Relaxed structures: Mn2Sb2Te5

In Mn2Sb2Te5, the spins of the Mn atoms were started parallel, alternating in sign from one plane of Mn to the next, or absent. Indices refer to the conventional cell of the ordered crystal (P-3m1). The atoms, the lattice and the sizes of the moments relaxed in each state.

Mn2Sb2Te5 (P-3m1), spins ferromagnetic, relaxed in rev-vdW-DF2 (VASP):
{"group": "P-3m1", "cell": {"a": 4.188, "c": 16.959}, "sites": [["Mn", "2d", "1/3", "2/3", 0.9045], ["Sb", "2c", 0, 0, 0.311], ["Te", "1a", 0, 0, 0], ["Te", "2d", "1/3", "2/3", 0.1867], ["Te", "2d", "1/3", "2/3", 0.5851]]}

Mn2Sb2Te5 (P-3m1), spins alternating (10-11) planes, relaxed in rev-vdW-DF2 (VASP):
{"group": "P-3m1", "cell": {"a": 4.198, "c": 16.846}, "sites": [["Mn", "2d", "1/3", "2/3", 0.9043], ["Sb", "2c", 0, 0, 0.3118], ["Te", "1a", 0, 0, 0], ["Te", "2d", "1/3", "2/3", 0.1869], ["Te", "2d", "1/3", "2/3", 0.5841]]}

Mn2Sb2Te5 (P-3m1), no spin, relaxed in rev-vdW-DF2 (VASP):
{"group": "P-3m1", "cell": {"a": 4.026, "c": 16.293}, "sites": [["Mn", "2d", "1/3", "2/3", 0.9386], ["Sb", "2c", 0, 0, 0.3021], ["Te", "1a", 0, 0, 0], ["Te", "2d", "1/3", "2/3", 0.1548], ["Te", "2d", "1/3", "2/3", 0.5829]]}
